Relaxed structures from a DFT study of P on Pb's site in Pb2ZrTiO6 (R3m)

They can include metastable forms and reference structures, such as a clean host or a free molecule. Learned potentials proposed many of the starting structures, and made any amorphous part.

A periodic cell (O36PPb11Ti6Zr6, charge +1), relaxed in r2SCAN:
60
Lattice="5.7339 -6.621 -4.7477 -2.867 8.2762 -4.7477 5.7339 6.621 4.7477" pbc="T T T"
P 2.872 1.667 -8.7
O 4.06 2.349 -7.806
Ti 2.85 1.637 -6.022
O 5.746 -1.652 -5.317
O 4.285 0.806 -5.297
O 2.863 3.287 -5.275
O 7.113 5.695 -5.329
O 1.442 5.814 -5.307
O 4.291 5.796 -5.307
Pb 5.789 3.398 -4.792
Zr 5.755 0.042 -3.88
Zr 2.869 4.952 -3.907
Zr 8.599 4.957 -3.942
O 8.605 6.908 -3.052
O 7.408 8.959 -3.051
O 4.254 -0.921 -2.886
O 7.203 -0.947 -2.871
O 4.408 4.142 -2.856
O 1.31 4.161 -2.878
O 2.875 6.708 -2.86
O 5.747 1.772 -2.849
O 7.104 4.139 -2.842
O 1.495 9.045 -2.842
O 4.263 9.038 -2.834
Pb 5.781 -3.078 -2.521
Pb 8.663 1.675 -2.455
Pb 0.15 6.469 -2.47
Pb 2.834 1.607 -2.419
Pb 5.556 6.528 -2.436
Ti 2.856 -1.648 -1.502
Ti 8.632 -1.635 -1.495
Ti 0.006 3.267 -1.491
Ti 5.74 3.312 -1.501
Ti 2.869 8.287 -1.499
O 2.947 0.01 -0.612
O 8.509 0.011 -0.605
O 1.472 2.533 -0.596
O 4.296 2.484 -0.555
O 9.983 2.554 -0.585
O 1.45 7.428 -0.561
O 4.286 7.426 -0.551
O 4.343 12.324 -0.591
O 7.163 2.505 -0.532
O 5.705 4.965 -0.55
O 7.157 7.429 -0.535
O 2.864 9.913 -0.515
Pb 5.748 -0.042 -0.058
Pb 2.83 4.934 -0.062
Pb 8.651 4.905 -0.039
Pb 5.676 9.985 -0.047
Zr 2.918 1.653 0.828
Zr 8.568 1.65 0.815
Zr 5.713 6.611 0.92
O 2.797 3.349 1.88
O 8.636 3.364 1.869
O 4.193 5.691 1.884
O 7.248 5.7 1.874
O 5.696 8.409 1.857
O 4.362 10.785 1.88
Pb 5.766 3.407 2.27

A periodic cell (O36PPb11Ti6Zr6, charge -1), relaxed in r2SCAN:
60
Lattice="5.7339 -6.621 -4.7477 -2.867 8.2762 -4.7477 5.7339 6.621 4.7477" pbc="T T T"
P 2.85 1.357 -8.838
O 3.254 0.296 -7.559
O 4.377 2.654 -6.944
Ti 2.933 1.698 -6
O 6.998 5.48 -5.47
O 4.306 5.636 -5.365
O 5.626 -1.609 -5.342
O 1.477 5.85 -5.29
O 2.561 3.264 -5.106
Pb 5.759 3.446 -4.991
O 4.111 0.834 -4.923
Pb 3.011 -1.665 -4.832
Zr 8.534 5.197 -4.074
Zr 5.827 0.052 -3.876
Zr 2.899 4.98 -3.902
O 7.473 8.837 -3.183
O 7.232 -1.041 -2.883
O 1.626 -0.813 -2.875
O 2.847 6.746 -2.869
O 1.498 9.132 -2.918
O 4.361 -0.965 -2.843
O 4.38 4.088 -2.839
O 7.184 4.203 -2.814
O 1.266 4.267 -2.825
O 4.336 9.039 -2.779
O 5.826 1.717 -2.75
Pb 8.606 2.109 -2.638
Pb 5.699 -3.101 -2.502
Pb 2.97 1.596 -2.455
Pb 0.185 6.418 -2.504
Pb 5.626 6.647 -2.376
Ti 2.837 -1.721 -1.57
Ti 8.597 -1.565 -1.555
Ti -0.004 3.277 -1.54
Ti 5.742 3.33 -1.529
Ti 2.891 8.3 -1.504
O 3.049 0.003 -0.607
O 4.354 2.5 -0.564
O 1.428 2.568 -0.565
O 9.989 2.565 -0.62
O 7.077 7.4 -0.648
O 1.401 7.466 -0.586
O 8.498 -0.074 -0.543
O 7.205 2.55 -0.509
O 5.659 4.981 -0.527
O 4.259 7.441 -0.525
O 2.843 9.908 -0.517
O 4.418 12.365 -0.537
Pb 5.507 0.036 -0.12
Pb 2.927 4.757 -0.111
Pb 5.659 10.002 -0.085
Zr 8.58 1.619 0.759
Zr 2.497 1.42 0.87
Zr 5.749 6.602 0.928
O 2.922 3.292 1.687
O 5.76 8.429 1.842
O 4.28 10.741 1.807
O 8.739 3.342 1.894
O 4.239 5.66 1.907
Pb 5.331 3.107 1.988

A periodic cell (O36PPb11Ti6Zr6, atomic moments summing to 0.6 μB), relaxed in r2SCAN:
60
Lattice="5.7339 -6.621 -4.7477 -2.867 8.2762 -4.7477 5.7339 6.621 4.7477" pbc="T T T"
P 2.688 1.565 -8.914
O 4.381 2.536 -7.087
Ti 2.939 1.692 -6.052
O 4.327 5.65 -5.351
O 5.666 -1.653 -5.321
O 7.079 5.63 -5.35
O 1.475 5.811 -5.314
O 4.138 0.712 -5.104
O 2.661 3.22 -5.098
Pb 5.752 3.492 -4.941
Pb 3.006 -1.635 -4.819
Pb 0.027 3.327 -4.823
Zr 8.607 4.965 -4.021
Zr 5.816 0.052 -3.884
Zr 2.89 4.988 -3.902
O 8.673 6.953 -3.114
O 7.482 9.022 -3.138
O 7.238 -1.007 -2.874
O 4.343 -0.947 -2.854
O 2.81 6.746 -2.878
O 1.56 9.155 -2.919
O 5.754 1.732 -2.798
O 4.394 4.126 -2.839
O 7.165 4.129 -2.812
O 1.273 4.252 -2.84
O 4.34 9.021 -2.761
Pb 5.691 -3.061 -2.523
Pb 8.62 1.916 -2.525
Pb 0.172 6.435 -2.487
Pb 2.947 1.57 -2.436
Pb 5.641 6.61 -2.391
Ti 2.812 -1.714 -1.543
Ti 8.61 -1.565 -1.517
Ti 0.01 3.266 -1.51
Ti 5.709 3.327 -1.526
Ti 2.893 8.269 -1.518
O 7.086 7.413 -0.674
O 3.024 -0.007 -0.566
O 4.328 2.491 -0.553
O 9.986 2.529 -0.623
O 1.395 7.448 -0.607
O 8.49 -0.041 -0.542
O 7.168 2.507 -0.525
O 1.452 2.556 -0.542
O 5.676 4.965 -0.52
O 4.25 7.414 -0.528
O 2.832 9.897 -0.53
O 4.393 12.364 -0.537
Pb 5.535 0.041 -0.128
Pb 2.925 4.817 -0.077
Zr 8.521 1.667 0.79
Zr 2.633 1.5 0.886
Zr 5.75 6.602 0.922
O 2.98 3.327 1.776
O 5.782 8.426 1.834
O 8.708 3.368 1.891
O 4.24 5.7 1.918
O 7.355 5.809 1.875
O 4.305 10.716 1.868
Pb 5.397 3.179 2.075

A periodic cell (O36PPb11Ti6Zr6, charge +3), relaxed in r2SCAN:
60
Lattice="5.7339 -6.621 -4.7477 -2.867 8.2762 -4.7477 5.7339 6.621 4.7477" pbc="T T T"
O 4.136 2.198 -7.966
O 3.131 0.192 -7.852
Ti 2.797 1.681 -6.24
O 5.816 -1.611 -5.356
O 4.372 0.899 -5.386
O 2.987 3.281 -5.343
O 7.09 5.718 -5.275
O 1.315 5.8 -5.255
O 4.254 5.864 -5.311
Pb 5.578 3.267 -4.886
P -1.491 7.47 -4.07
Zr 2.876 5.025 -3.979
Zr 5.642 0.068 -3.918
Zr 8.501 4.823 -3.921
O 7.161 -0.908 -2.9
O 5.861 1.764 -2.88
O 4.351 4.017 -2.887
O 1.395 4.103 -2.88
O 4.232 8.924 -2.928
O 4.189 -0.906 -2.816
O 2.796 6.664 -2.791
O 1.495 9.107 -2.812
O 7.126 4.149 -2.701
O 7.125 8.926 -2.675
Pb 5.968 -3.059 -2.605
Pb 2.714 1.964 -2.559
Pb 5.64 6.785 -2.464
Pb 8.413 1.611 -2.441
Pb 0.37 6.402 -2.378
Ti 2.951 -1.747 -1.708
Ti 2.889 8.345 -1.575
Ti 8.69 -1.628 -1.465
Ti -0.052 3.244 -1.486
Ti 5.703 3.35 -1.516
O 8.496 0.031 -0.564
O 4.303 2.367 -0.591
O 1.478 2.587 -0.571
O 7.297 7.264 -0.55
O 4.355 7.477 -0.562
O 3.031 9.999 -0.61
O 7.119 2.466 -0.497
O 10.024 2.591 -0.453
O 5.709 4.899 -0.471
O 1.509 7.42 -0.546
O 2.492 -0.159 -0.286
O 4.154 12.831 -0.316
Pb 8.36 4.977 -0.238
Pb 5.893 0.12 -0.145
Pb 2.784 5.133 -0.11
Pb 5.689 9.947 -0.055
Zr 2.954 1.775 0.807
Zr 8.741 1.608 0.873
Zr 5.696 6.631 0.931
O 7.19 5.625 1.876
O 4.176 5.705 1.903
O 5.802 8.399 1.896
O 4.383 10.748 1.866
O 2.719 3.347 1.975
O 8.39 3.277 2.105
Pb 5.765 3.405 2.117

A periodic cell (O36PPb11Ti6Zr6, charge +2, atomic moments summing to 0.7 μB), relaxed in r2SCAN:
60
Lattice="5.7339 -6.621 -4.7477 -2.867 8.2762 -4.7477 5.7339 6.621 4.7477" pbc="T T T"
P 2.874 1.684 -8.522
O 4.088 2.36 -7.837
Ti 2.851 1.627 -5.936
O 5.752 -1.667 -5.289
O 4.281 0.783 -5.278
O 7.121 5.703 -5.32
O 1.441 5.82 -5.29
O 4.291 5.807 -5.291
O 2.871 3.277 -5.247
Pb 2.938 -1.719 -4.784
Pb 5.785 3.417 -4.811
Zr 8.603 4.896 -3.97
Zr 5.773 0.061 -3.867
Zr 2.861 4.95 -3.909
O 8.598 6.903 -3.097
O 7.398 8.991 -3.083
O 4.27 -0.927 -2.875
O 7.208 -0.94 -2.85
O 5.74 1.794 -2.859
O 1.314 4.159 -2.858
O 4.419 4.171 -2.857
O 2.874 6.703 -2.852
O 7.099 4.147 -2.842
O 1.506 9.037 -2.842
O 4.258 9.024 -2.826
Pb 5.774 -3.016 -2.537
Pb 8.687 1.664 -2.462
Pb 0.19 6.424 -2.465
Pb 5.505 6.502 -2.452
Pb 2.806 1.588 -2.405
Ti 2.851 -1.649 -1.492
Ti 8.634 -1.633 -1.481
Ti 0.005 3.259 -1.47
Ti 5.744 3.334 -1.528
Ti 2.865 8.278 -1.506
O 2.939 0.009 -0.605
O 8.537 0.011 -0.591
O 1.459 2.501 -0.581
O 4.302 2.499 -0.564
O 9.989 2.536 -0.569
O 1.452 7.413 -0.56
O 4.331 12.344 -0.581
O 7.152 2.51 -0.538
O 5.701 4.966 -0.546
O 4.276 7.418 -0.544
O 7.153 7.43 -0.511
O 2.865 9.898 -0.505
Pb 5.73 -0.069 -0.075
Pb 2.828 4.951 -0.062
Pb 5.677 9.972 -0.034
Zr 2.985 1.694 0.801
Zr 8.495 1.683 0.788
Zr 5.703 6.599 0.913
O 2.806 3.354 1.891
O 8.629 3.372 1.875
O 4.198 5.689 1.899
O 7.25 5.708 1.882
O 5.692 8.402 1.863
O 4.364 10.778 1.894
Pb 5.763 3.445 2.255

A periodic cell (O36PPb11Ti6Zr6, charge +1), relaxed in r2SCAN:
60
Lattice="5.7339 -6.621 -4.7477 -2.867 8.2762 -4.7477 5.7339 6.621 4.7477" pbc="T T T"
O 4.185 2.434 -7.617
Ti 2.852 1.643 -6.243
O 2.814 3.33 -5.354
O 5.82 -1.698 -5.303
O 4.284 0.783 -5.328
O 4.28 5.825 -5.325
O 7.166 5.813 -5.3
O 1.424 5.91 -5.289
Pb 2.866 -1.507 -4.861
Pb 0.05 3.289 -4.824
Pb 5.713 3.283 -4.759
Pb 2.948 8.18 -4.789
Zr 5.701 0.026 -3.877
Zr 2.877 4.897 -3.87
Zr 8.61 4.982 -3.889
O 4.235 -0.979 -2.913
O 7.251 -0.837 -2.858
O 5.851 1.778 -2.912
O 4.445 4.125 -2.905
O 1.275 4.178 -2.902
O 2.878 6.692 -2.875
O 8.578 6.723 -2.871
O 1.538 9.037 -2.853
O 4.247 9.009 -2.851
O 7.212 9.013 -2.858
O 7.099 4.12 -2.806
Pb 5.703 -3.224 -2.456
Pb 8.559 1.576 -2.483
Pb 0.112 6.526 -2.466
Pb 5.688 6.656 -2.48
P 2.866 1.664 -1.675
Ti 2.884 -1.701 -1.598
Ti -0.066 3.328 -1.587
Ti 5.792 3.351 -1.57
Ti 8.599 -1.646 -1.508
Ti 2.895 8.295 -1.493
O 2.86 0.26 -0.79
O 4.082 2.349 -0.789
O 1.654 2.361 -0.788
O 8.587 0.015 -0.556
O 1.465 7.417 -0.566
O 4.297 7.408 -0.558
O 7.166 7.379 -0.574
O 7.1 2.477 -0.519
O 10.122 2.471 -0.499
O 5.64 4.895 -0.525
O 2.902 9.926 -0.53
O 4.318 12.505 -0.521
Pb 2.875 5.104 -0.081
Pb 11.391 -0.035 -0.029
Zr 8.601 1.667 0.867
Zr 5.763 6.653 0.895
Zr 2.874 1.655 1.082
O 7.202 5.617 1.85
O 5.638 8.418 1.838
O 2.859 3.438 1.883
O 4.217 5.77 1.901
O 8.594 3.357 1.996
O 4.36 10.758 1.965
Pb 5.802 3.439 2.29

A periodic cell (O36PPb11Ti6Zr6, charge -1), relaxed in r2SCAN:
60
Lattice="5.7339 -6.621 -4.7477 -2.867 8.2762 -4.7477 5.7339 6.621 4.7477" pbc="T T T"
O 4.319 2.278 -7.703
Ti 3.041 1.683 -6.452
O 3.18 3.366 -5.492
O 4.462 0.942 -5.316
O 1.366 5.664 -5.165
O 4.292 5.809 -5.243
O 7.141 5.784 -5.213
O 5.435 -1.742 -5.066
Pb 5.653 3.442 -5.011
O 1.655 1.128 -4.908
Pb 2.925 8.039 -4.806
Zr 2.722 4.674 -3.861
Zr 5.603 0.06 -3.846
Zr 8.614 5.032 -3.847
P 1.866 2.09 -3.579
O 7.22 -0.994 -2.912
O 4.532 4.189 -2.867
O 3.003 6.612 -2.9
O 4.212 9.018 -2.852
O 7.327 9.016 -2.89
O 0.438 1.689 -2.829
O 7.253 3.998 -2.803
O 1.449 8.895 -2.836
O 4.292 -0.909 -2.658
O 5.878 1.719 -2.732
Pb 5.451 6.461 -2.671
O 8.599 6.582 -2.591
Pb 0.109 6.805 -2.585
Pb 5.71 -3.181 -2.546
Pb 8.474 1.819 -2.523
O 1.42 4.445 -2.266
Ti 2.84 -1.539 -1.57
Ti 5.71 3.245 -1.562
Ti 8.547 -1.667 -1.519
Ti 2.857 8.289 -1.529
Ti -0.037 3.471 -1.433
O 10.051 2.295 -0.664
O 8.456 -0.039 -0.561
O 5.902 5.059 -0.605
O 1.511 7.237 -0.554
O 2.811 9.852 -0.551
O 4.312 12.309 -0.552
O 2.804 -0.085 -0.468
O 7.261 2.598 -0.519
O 4.313 7.406 -0.533
O 4.442 2.593 -0.397
Pb 5.638 10.186 -0.396
Pb 0.105 0.301 -0.288
O 1.272 2.499 -0.297
Pb 8.422 4.833 -0.153
Pb 2.683 5.122 -0.242
Zr 2.934 1.737 0.704
Zr 8.619 1.591 0.848
Zr 5.641 6.508 0.806
O 4.469 10.591 1.833
O 8.727 3.327 1.885
O 7.198 5.574 1.893
O 4.292 5.716 1.99
O 2.923 3.244 2.072
Pb 5.658 3.375 2.317

A periodic cell (O36PPb11Ti6Zr6, atomic moments summing to 0.6 μB), relaxed in r2SCAN:
60
Lattice="5.7339 -6.621 -4.7477 -2.867 8.2762 -4.7477 5.7339 6.621 4.7477" pbc="T T T"
O 4.33 2.304 -7.673
Ti 3.004 1.73 -6.455
O 3.11 3.385 -5.462
O 4.456 0.962 -5.304
Pb 5.623 3.544 -5.215
O 1.572 5.812 -5.206
O 7.243 5.81 -5.23
O 5.605 -1.696 -5.118
O 4.456 5.762 -5.121
O 1.725 1.062 -4.845
Zr 5.585 0.098 -3.865
Zr 2.77 4.746 -3.883
Zr 8.577 5.043 -3.879
P 2.009 1.811 -3.427
O 7.328 8.982 -2.878
O 7.227 -0.982 -2.826
O 0.5 1.68 -2.834
O 7.234 4.001 -2.789
O 4.471 4.161 -2.781
Pb 5.422 6.547 -2.778
O 3.045 6.633 -2.835
O 1.503 8.92 -2.81
O 3.053 -3.347 -2.708
O 4.291 -0.927 -2.716
O 4.321 9.04 -2.721
Pb 5.527 -3.171 -2.589
O 5.873 1.684 -2.643
Pb 8.438 1.903 -2.575
O 8.657 6.585 -2.581
Pb -0.027 6.798 -2.609
O 1.337 4.39 -2.511
Ti 2.782 -1.578 -1.595
Ti 8.502 -1.608 -1.553
Ti 5.659 3.268 -1.596
Ti 2.82 8.262 -1.554
Ti -0.043 3.46 -1.474
O 10.143 2.297 -0.575
O 5.947 5.049 -0.58
O 8.638 -0.064 -0.492
O 7.316 2.634 -0.49
O 1.54 7.28 -0.5
O 4.352 7.457 -0.486
O 2.936 9.866 -0.518
Pb 5.397 10.093 -0.475
O 2.966 -0.1 -0.437
O 1.39 2.595 -0.389
O 4.451 12.301 -0.434
O 4.471 2.6 -0.329
Pb 8.366 4.898 -0.277
Pb 2.56 5.077 -0.305
Pb 5.503 -0.246 -0.182
Zr 2.855 1.723 0.642
Zr 8.541 1.628 0.827
Zr 5.597 6.494 0.773
O 7.205 5.565 1.923
O 4.376 10.523 1.909
O 4.283 5.658 1.965
O 2.997 3.192 2.124
Pb 5.471 3.34 2.192
Pb 5.579 6.833 4.487

A periodic cell (O36PPb11Ti6Zr6, charge +3), relaxed in r2SCAN:
60
Lattice="5.7339 -6.621 -4.7477 -2.867 8.2762 -4.7477 5.7339 6.621 4.7477" pbc="T T T"
O 1.704 2.568 -7.396
Ti 2.776 1.622 -5.867
O 4.279 0.748 -5.366
O 7.11 5.457 -5.446
O 1.537 5.839 -5.379
O 5.899 -1.572 -5.327
O 4.334 -3.868 -5.148
O 3.059 3.257 -5.124
O 4.438 6.014 -5.009
Pb 2.912 -1.63 -4.875
Pb 5.825 3.246 -4.91
Zr 2.859 4.983 -3.96
Zr 8.557 4.994 -4.043
O -1.977 8.862 -3.962
Zr 5.85 0.026 -3.848
P 8.091 8.322 -3.798
O 8.274 6.952 -3.051
O 4.254 -0.976 -3.006
O 1.22 4.226 -2.955
O 7.086 4.001 -2.889
O 4.318 8.912 -2.905
O 5.485 1.752 -2.788
O 2.68 6.714 -2.779
O 1.42 9.196 -2.766
O 8.204 -3.466 -2.72
Pb 5.493 -3.094 -2.693
O 7.198 -0.828 -2.597
Pb 2.93 1.527 -2.565
Pb 8.708 1.994 -2.607
O 4.286 4.274 -2.589
Pb 0.128 6.438 -2.529
Pb 5.47 6.482 -2.506
Ti 8.535 -1.98 -1.717
Ti 2.773 -1.666 -1.516
Ti 0.04 3.302 -1.504
Ti 5.728 3.332 -1.504
Ti 2.873 8.249 -1.511
O 3.178 0.02 -0.663
O 1.602 2.68 -0.708
O 7.191 2.347 -0.57
O 5.875 4.915 -0.472
O 4.25 7.318 -0.536
O 3.046 9.885 -0.487
Pb 2.904 4.846 -0.415
O 1.437 7.624 -0.433
O 4.429 12.428 -0.386
O 4.32 2.616 -0.329
O 7.175 7.46 -0.272
Pb 5.684 -0.119 -0.197
O 9.881 0.038 -0.117
Pb 5.616 9.945 -0.06
Zr 2.825 1.568 0.684
Zr 8.536 1.73 0.816
Zr 5.635 6.537 1.017
O 4.174 5.417 1.85
O 5.557 8.391 1.925
O 8.583 3.33 1.962
O 7.255 5.76 1.993
O 4.234 10.759 1.957
Pb 5.585 3.173 2.067

A periodic cell (O36PPb11Ti6Zr6, charge -1), relaxed in r2SCAN:
60
Lattice="5.7339 -6.621 -4.7477 -2.867 8.2762 -4.7477 5.7339 6.621 4.7477" pbc="T T T"
O 4.121 2.198 -7.836
Ti 2.724 1.62 -6.177
O 5.771 -1.655 -5.317
O 4.361 0.835 -5.327
O 3.089 3.347 -5.337
O 1.372 5.73 -5.293
O 4.209 5.892 -5.303
O 7.027 5.719 -5.224
O 1.528 1.034 -4.906
Pb 5.868 3.422 -4.867
P -1.923 7.854 -4.411
Zr 8.676 5.279 -3.958
Zr 5.623 0.016 -3.884
Zr 2.848 4.903 -3.919
O 7.153 -1.025 -2.923
O 1.387 4.032 -2.858
O 7.223 4.038 -2.89
O 4.482 4.181 -2.855
O 2.937 6.707 -2.871
O 4.192 9.191 -2.915
O 5.807 1.746 -2.82
O 1.442 9.008 -2.793
O 4.201 -0.745 -2.67
Pb 2.509 1.447 -2.654
Pb 8.498 2.009 -2.638
O 7.143 9.066 -2.6
Pb 5.918 -3.305 -2.496
Pb -0.051 6.536 -2.498
Pb 5.66 6.47 -2.521
O 8.216 6.546 -2.379
Ti 2.914 -1.86 -1.714
Ti 8.633 -1.634 -1.519
Ti 5.7 3.245 -1.549
Ti -0.002 3.252 -1.483
Ti 2.842 8.244 -1.511
O 4.339 12.103 -0.806
O 9.996 2.545 -0.586
O 7.197 2.568 -0.572
O 5.88 5.031 -0.598
O 4.366 7.475 -0.561
O 2.842 9.886 -0.553
O 8.445 -0.034 -0.543
O 4.355 2.481 -0.482
O 1.446 2.584 -0.485
O 1.559 7.37 -0.456
O 2.442 -0.184 -0.382
Pb 8.359 4.892 -0.367
Pb 2.59 5.04 -0.162
Pb 5.933 -0.124 -0.103
Pb 5.619 9.895 -0.118
Zr 8.781 1.54 0.791
Zr 2.957 1.708 0.811
Zr 5.612 6.551 0.931
O 8.653 3.389 1.767
O 4.358 10.768 1.836
O 4.119 5.611 1.865
O 7.24 5.745 1.865
O 5.733 8.333 1.969
O 2.69 3.209 2.052
Pb 5.884 3.045 2.171

A periodic cell (O36PPb11Ti6Zr6, charge -1), relaxed in r2SCAN:
60
Lattice="5.7339 -6.621 -4.7477 -2.867 8.2762 -4.7477 5.7339 6.621 4.7477" pbc="T T T"
O 3.973 2.503 -7.82
O 2.957 -0.012 -7.327
Ti 2.745 1.588 -6.181
O 5.724 -1.608 -5.361
O 4.519 1.016 -5.382
O 1.355 5.712 -5.273
O 4.25 5.858 -5.286
O 2.996 3.271 -5.202
O 7.076 5.779 -5.25
O 1.7 0.75 -4.901
Pb 5.628 3.335 -4.848
P 5.891 -5.624 -4.449
Zr 5.637 0.019 -3.89
Zr 2.82 4.99 -3.923
Zr 8.549 5.162 -3.94
O 4.16 -0.918 -2.873
O 7.133 -0.921 -2.878
O 5.742 1.762 -2.853
O 4.473 4.175 -2.886
O 4.216 9.059 -2.884
O 7.248 4.022 -2.835
O 2.951 6.702 -2.831
Pb 2.56 1.772 -2.678
O 1.542 3.994 -2.667
O 1.383 9.024 -2.698
Pb 8.364 1.854 -2.591
Pb 5.831 -3.162 -2.502
Pb 5.527 6.643 -2.514
Pb -0.072 6.733 -2.47
O 6.973 8.813 -2.394
Ti -0.16 3.44 -1.704
Ti 8.66 -1.675 -1.542
Ti 2.859 -1.535 -1.485
Ti 5.683 3.345 -1.513
Ti 2.88 8.323 -1.517
O 9.811 2.716 -0.806
O 7.071 2.447 -0.553
O 4.4 7.429 -0.573
O 4.342 12.291 -0.606
O 2.915 -0.013 -0.5
O 8.45 -0.014 -0.541
O 4.225 2.601 -0.519
O 5.826 4.986 -0.548
O 1.584 7.363 -0.475
O 2.984 9.897 -0.519
Pb 5.595 10.091 -0.364
O 1.056 2.272 -0.346
Pb 6.06 0.069 -0.133
Pb 8.437 4.904 -0.144
Pb 2.72 5.157 -0.119
Zr 8.969 1.566 0.771
Zr 3.01 1.686 0.832
Zr 5.673 6.626 0.949
O 4.49 10.828 1.731
O 8.54 3.254 1.844
O 7.166 5.606 1.948
O 4.114 5.717 1.858
O 5.809 8.393 1.898
O 2.706 3.35 1.95
Pb 6.108 3.276 2.125

A periodic cell (O78PPb25Ti13Zr13, charge +1), relaxed in r2SCAN:
130
Lattice="11.4679 -3.3105 4.7477 8.6009 1.6552 -9.4954 2.867 8.2762 9.4954" pbc="T T T"
P 8.599 1.65 -8.713
O 9.796 2.344 -7.818
Ti 8.603 1.646 -6.043
O 7.165 0.818 -5.316
O 10.033 0.813 -5.303
O 12.904 0.805 -5.323
O 15.762 0.828 -5.307
O 8.604 3.299 -5.307
Pb 11.524 3.341 -4.765
Zr 11.5 -0.019 -3.86
Zr 17.17 0.007 -3.946
Zr 8.601 4.973 -3.864
O 18.867 -0.971 -3.072
O 13.019 -0.888 -2.863
O 15.742 -0.902 -2.861
O 11.481 1.75 -2.88
O 17.229 1.698 -2.861
O 5.707 1.75 -2.872
O 7.067 4.091 -2.877
O 10.127 4.095 -2.871
O 12.822 4.091 -2.875
Pb 11.48 6.665 -2.454
Pb 14.348 1.649 -2.438
Pb 8.604 1.651 -2.415
Ti 14.328 -1.652 -1.489
Ti 5.739 3.308 -1.513
Ti 11.465 3.295 -1.511
Ti 17.197 3.295 -1.505
O 2.952 0.005 -0.598
O 8.6 0.003 -0.571
O 14.357 -0.005 -0.56
O 7.165 2.477 -0.586
O 10.029 2.474 -0.583
O 12.907 2.476 -0.59
O 15.775 2.46 -0.574
O 18.643 2.481 -0.575
O 17.19 4.957 -0.587
O 9.996 7.363 -0.595
O 12.938 7.359 -0.597
O 4.296 2.49 -0.549
O 11.474 4.949 -0.546
Pb 5.723 -0.03 -0.056
Pb 8.592 5 -0.057
Pb 14.332 5.007 -0.056
Pb 11.457 0.019 -0.036
Pb 17.137 0.026 -0.019
Zr 2.895 1.661 0.802
Zr 11.464 6.58 0.806
Zr 8.585 1.664 0.882
Zr 14.321 1.68 0.881
O 11.469 8.542 1.678
O 11.463 -1.536 1.865
O 4.332 0.763 1.886
O 7.06 0.778 1.877
O 10.116 0.801 1.858
O 12.795 0.807 1.856
O 15.835 0.776 1.879
O 2.825 3.353 1.89
O 8.609 3.431 1.865
O 14.308 3.44 1.869
O 20.035 3.404 1.869
O 18.706 5.713 1.858
O 7.259 5.783 1.867
O 9.958 5.795 1.886
O 12.966 5.808 1.894
O 15.658 5.795 1.87
Pb 8.649 -1.671 2.293
Pb 14.302 -1.666 2.292
Pb 5.724 3.296 2.313
Pb 11.459 3.275 2.296
Pb 17.249 3.324 2.305
Pb 8.416 8.167 2.279
Pb 14.501 8.155 2.282
Ti 5.721 0.001 3.236
Ti 8.605 4.957 3.24
Ti 14.324 4.955 3.245
Ti 11.466 -0.025 3.252
Ti 20.092 4.973 3.255
O 9.979 -0.754 4.149
O 7.16 4.121 4.149
O 19.98 6.626 4.147
O 12.949 -0.749 4.151
O 5.705 1.647 4.167
O 17.206 1.649 4.171
O 11.464 1.667 4.164
O 4.292 4.119 4.181
O 10.03 4.143 4.185
O 12.893 4.144 4.183
O 15.765 4.139 4.167
O 18.619 4.133 4.175
O 8.581 6.617 4.174
O 14.349 6.62 4.18
Pb 8.638 1.628 4.692
Pb 14.29 1.62 4.692
Pb 5.735 6.604 4.711
Pb 11.476 6.58 4.735
Pb 17.243 6.574 4.697
Zr 5.76 3.302 5.624
Zr 11.465 3.32 5.61
Zr 17.161 3.283 5.604
Zr 8.586 8.266 5.633
O 7.267 2.391 6.61
O 9.98 2.373 6.613
O 12.949 2.377 6.621
O 15.658 2.399 6.618
O 5.768 5.049 6.606
O 17.24 5.041 6.626
O 11.476 5.06 6.627
O 4.4 7.373 6.607
O 7.089 7.368 6.615
O 10.123 7.392 6.618
O 12.835 7.382 6.627
Pb 11.478 0.191 7.029
Pb 8.562 4.992 7.055
Pb 14.333 4.973 7.092
Ti 14.342 1.65 8
Ti 5.712 6.633 8.003
Ti 11.478 6.624 7.999
O 12.889 0.832 8.929
O 14.334 3.305 8.927
O 7.173 5.787 8.913
O 10.033 5.8 8.923
O 12.902 5.783 8.937
O 15.765 5.787 8.932
O 18.628 5.773 8.928
Pb 11.474 3.308 9.456
Zr 8.622 4.948 10.347
Zr 14.336 4.965 10.41
O 12.796 4.074 11.359
O 8.56 6.709 11.364
